Relaxed structures: HfZrC2

One point defect at a time was put into HfZrC2: C vacancy (next to 4 Hf and 2 Zr); C vacancy (next to 2 Hf and 4 Zr); Zr vacancy. The perfect cell has 32 atoms. Its lattice was held, and the atoms relaxed.

A neutral C vacancy (next to 4 Hf and 2 Zr) in HfZrC2 (Pmmn), 32-atom cell, relaxed in PBEsol (Quantum ESPRESSO):
{"group": "Fmm2", "cell": {"a": 9.277, "b": 13.12, "c": 13.12}, "sites": [["C", "4a", 0, 0, 0.1888], ["C", "4a", 0, 0, 0.4372], ["C", "4a", 0, 0, 0.9349], ["C", "8c", 0, 0.249, 0.6887], ["C", "8c", 0, 0.2499, 0.4363], ["C", "16e", 0.249, 0.1245, 0.8107], ["C", "16e", 0.249, 0.1244, 0.5643], ["Hf", "8b", 0.25, 0.25, 0.1878], ["Hf", "8c", 0, 0.1251, 0.3124], ["Hf", "8c", 0, 0.1292, 0.8162], ["Hf", "8d", 0.241, 0, 0.1879], ["Zr", "8b", 0.25, 0.25, 0.4373], ["Zr", "8c", 0, 0.1251, 0.0627], ["Zr", "8c", 0, 0.1289, 0.5588], ["Zr", "8d", 0.2499, 0, 0.9372]]}

A neutral C vacancy (next to 2 Hf and 4 Zr) in HfZrC2 (Pmmn), 32-atom cell, relaxed in PBEsol (Quantum ESPRESSO):
{"group": "Fmm2", "cell": {"a": 9.277, "b": 13.12, "c": 13.12}, "sites": [["C", "4a", 0, 0, 0.4351], ["C", "4a", 0, 0, 0.6888], ["C", "4a", 0, 0, 0.937], ["C", "8c", 0, 0.249, 0.1888], ["C", "8c", 0, 0.2499, 0.9363], ["C", "16e", 0.2489, 0.1245, 0.3132], ["C", "16e", 0.249, 0.1245, 0.0617], ["Hf", "8b", 0.25, 0.25, 0.4373], ["Hf", "8c", 0, 0.1249, 0.8127], ["Hf", "8c", 0, 0.1293, 0.317], ["Hf", "8d", 0.2499, 0, 0.4372], ["Zr", "8b", 0.25, 0.25, 0.1878], ["Zr", "8c", 0, 0.1249, 0.5624], ["Zr", "8c", 0, 0.129, 0.0579], ["Zr", "8d", 0.2426, 0, 0.6879]]}

A neutral Zr vacancy in HfZrC2 (Pmmn), 32-atom cell, relaxed in PBEsol (Quantum ESPRESSO):
{"group": "Fmm2", "cell": {"a": 9.277, "b": 13.12, "c": 13.12}, "sites": [["C", "8b", 0.25, 0.25, 0.1863], ["C", "8b", 0.25, 0.25, 0.4388], ["C", "8c", 0, 0.125, 0.8113], ["C", "8c", 0, 0.1251, 0.0636], ["C", "8c", 0, 0.1294, 0.5684], ["C", "8c", 0, 0.13, 0.3058], ["C", "8d", 0.2402, 0, 0.939], ["C", "8d", 0.25, 0, 0.1863], ["Hf", "4a", 0, 0, 0.1888], ["Hf", "4a", 0, 0, 0.6853], ["Hf", "8c", 0, 0.25, 0.6872], ["Hf", "16e", 0.2482, 0.1242, 0.5621], ["Zr", "4a", 0, 0, 0.9379], ["Zr", "8c", 0, 0.2477, 0.4378], ["Zr", "16e", 0.248, 0.1241, 0.3132]]}
